Tetragonal PtAuPdCu3 from first principles

This crystal was derived from Pt2PdCu3 (P4/mmm) by replacing 50% of the Pt by Au in an ordered pattern.

VASP relaxed the cell in r2SCAN, with PBE PAW potentials (Cu, Pd, Pt, Au), a 500 eV cutoff, Gaussian smearing of 0.1 eV. That geometry also served for MN15-L (VASP). A copy was also relaxed with PBEsol (VASP) and the machine-learned potential PET-OMat-S.

Computing times, on virtual CPUs of a shared Intel Xeon server
Method | k-points | One run
r2SCAN (VASP) | 8×8×8 | 3.5 min on 12 CPUs
PBEsol (VASP) | 8×8×8 | 2.6 min on 4 CPUs
MN15-L (VASP) | 8×8×8 | 4.1 min on 16 CPUs
PET-OMat-S | n/a | under 1 s on 1 CPU
One run is the wall time to compute the 12-atom cell from scratch, at fixed geometry with those k-points, plus any analysis of its bands, orbitals and charges, which differs between methods.

MN15-L is a nonseparable meta-GGA of the Minnesota family, fitted mostly to molecules. The density of states is a broadened average over interpolated bands, and can be 20% or more from the value at the Fermi level itself.

The crystal is tetragonal, I4/mmm (No. 139), with a = 4.037 Å, c = 20.220 Å. Its sites are Cu 4d (0, 1/2, 1/4), 8g (0, 1/2, 0.0810); Pd 2a (0, 0, 0), 2b (0, 0, 1/2); Au 4e (0, 0, 0.1654); Pt 4e (0, 0, 0.3352).

Method | Formation energy (eV/atom) | Volume per atom (Å³) | Bulk modulus (GPa) | Density of states within 0.4 eV of E_F (states/eV per atom)
r2SCAN | −0.131 | 13.73 | n/a | 0.42
PBEsol | −0.110 | 13.45 | n/a | 0.52
PET-OMat-S | −0.121 | 14.07 | 161 | n/a
MN15-L | n/a | n/a | n/a | 0.36

It has no band gap in r2SCAN. The force field EAM has no result, as it relaxes the crystal to another structure.

At 0 K, PET-OMat-S finds it unstable, with imaginary vibration in a supercell of 48 atoms (down to 25i cm⁻¹). Its r2SCAN energy of mixing from Pt2PdCu3 and Au2PdCu3 in the P4/mmm structure is −10 meV/atom.